Sc3Al2GaN6 (R3)

Sc3Al2GaN6 was modelled from ScInN2 (P3m1; itself made from InN by substitution) by replacing 33.3% of the In by Ga in an ordered pattern, then replacing In by Al.

Method
PBE: plane-wave DFT (our DFT code), gave the structure
HSE06: hybrid DFT (VASP), at the PBE geometry
PET-OMAD-S: machine-learned potential, relaxed for itself
PBEsol: plane-wave DFT (VASP), relaxed for itself

Computing times, on virtual CPUs of a shared Intel Xeon (Granite Rapids) server
Method | k-points | One run
PBE (our DFT code) | 5×5×5 | 40 s on 1 CPU
PBEsol (VASP) | 5×5×5 | not given
HSE06 (VASP) | 3×3×3 | not given
PET-OMAD-S | n/a | under 1 s on 1 CPU
One run is the wall time to compute the 12-atom cell from scratch, at fixed geometry with those k-points, plus any analysis of its bands, orbitals and charges, which differs between methods.

Structure
Trigonal, R3 (No. 146, hexagonal axes), with a = 5.813 Å, c = 15.685 Å
N 3a (0, 0, 0.7087), 3a (0, 0, 0.3788), 3a (0, 0, 0.0447), 9b (0.3225, 0.3327, 0.1994)
Sc 9b (0.3324, 0.3341, 0.0036)
Ga 3a (0, 0, 0.8338)
Al 3a (0, 0, 0.4995), 3a (0, 0, 0.1655)

Sc has 4 N at 2.04 to 2.16 Å; Al has 4 N at 1.89 to 1.98 Å; Ga has 4 N at 1.96 to 2.06 Å.

Stability
At 0 K, PBE finds no imaginary vibration at the zone centre.

Properties
Property | Method and value
Band gap (eV) | PBE gives 2.73, HSE06 gives 3.98, PBEsol gives 2.82
Formation energy (eV/atom) | PBE gives −1.271, PET-OMAD-S gives −1.409
Volume per atom (Å³) | PBE gives 12.75, PET-OMAD-S gives 12.42, PBEsol gives 12.43
Mean static permittivity | PBE gives 12.4
Bulk modulus (GPa) | PBE gives 153, PET-OMAD-S gives 159
Harmonic-mean electron mass (m_e) | PBE gives 0.285
Long-wavelength refractive index | PBE gives 2.47

In PBE the gap is nearly direct; the valence edge is mainly N p.